Relaxed structures: TiW2

In TiW2, every W atom was replaced by Mo or Pd. Each began in the structure of TiW2, and the atoms and the lattice relaxed within its symmetry.

TiW2 (I4/mmm), relaxed in PBE (VASP):
{"group": "I4/mmm", "cell": {"a": 3.167, "c": 9.576}, "sites": [["Ti", "2a", 0, 0, 0], ["W", "4e", 0, 0, 0.3271]]}

TiPd2 (I4/mmm), relaxed in PBE (VASP):
{"group": "I4/mmm", "cell": {"a": 3.271, "c": 8.734}, "sites": [["Pd", "4e", 0, 0, 0.3431], ["Ti", "2a", 0, 0, 0]]}
